Relaxed structures: ZrO2

One point defect at a time was put into ZrO2: Zr vacancy; O vacancy. The perfect cell has 30 atoms. Its lattice was held, and the atoms relaxed.

A neutral Zr vacancy in ZrO2 (I41/amd), 30-atom cell, spin-polarized, relaxed in PBEsol:
29
Lattice="5.9983 -1.9994 5.3249 1.9994 5.9983 5.3249 -1.9994 -5.9983 5.3249" pbc="T T T"
Zr 0.026 -1.884 2.671
O 2.048 -1.962 3.23
O 3.8 -2.254 4.637
O -0.01 -1.973 4.796
Zr 2.017 1.938 5.274
Zr 1.916 -2.015 5.382
O 2.042 -0.011 5.823
O 1.875 -4.004 5.884
O 2.286 3.832 5.984
O 5.9 1.958 7.384
O 1.955 2.057 7.414
O 1.971 -6.007 7.491
O 2.022 -1.989 7.484
O 5.894 -1.974 7.672
Zr 1.977 -4 7.982
Zr 5.958 -0.071 8.025
Zr 1.909 0.032 7.962
O 3.995 -4.002 8.449
O -0.023 -3.95 8.498
O 3.948 0.126 8.575
O 2.155 -0.159 9.982
O 2.004 -4.096 10.077
O 6.006 0.034 10.174
Zr 3.975 -3.928 10.557
Zr 4.051 0.025 10.713
O 4.047 -1.996 11.134
O 4.12 -5.812 11.325
Zr 4.092 -2.032 13.267
O 5.995 -1.946 13.622

A neutral O vacancy in ZrO2 (I41/amd), 30-atom cell, relaxed in PBEsol:
29
Lattice="5.9983 -1.9994 5.3249 1.9994 5.9983 5.3249 -1.9994 -5.9983 5.3249" pbc="T T T"
O 0.035 0.004 2.139
Zr 0.001 -1.994 2.651
O 0.004 -2.013 4.788
O 3.995 -1.986 4.788
Zr 1.999 -1.999 5.315
Zr 1.995 1.987 5.345
O 1.957 3.995 5.837
O 1.998 -3.962 5.876
O 2 -0.037 5.876
O 2.008 -5.991 7.467
O 1.991 1.992 7.467
O 5.964 1.996 7.464
Zr 1.993 -3.996 8.004
Zr 2.006 -0.003 8.004
Zr 5.998 0 7.982
O 0.003 -3.96 8.51
O 3.985 -3.947 8.5
O 0.014 -0.051 8.5
O 3.996 -0.039 8.51
O 3.999 3.999 8.457
O 1.994 -3.961 10.147
O 2.005 -0.038 10.147
O 5.998 0 10.134
Zr 4.003 -3.992 10.645
Zr 7.993 3.992 10.645
Zr 4.004 0.012 10.67
O 3.999 -5.998 11.156
O 4.042 -1.995 11.162
Zr 3.998 -2.005 13.301
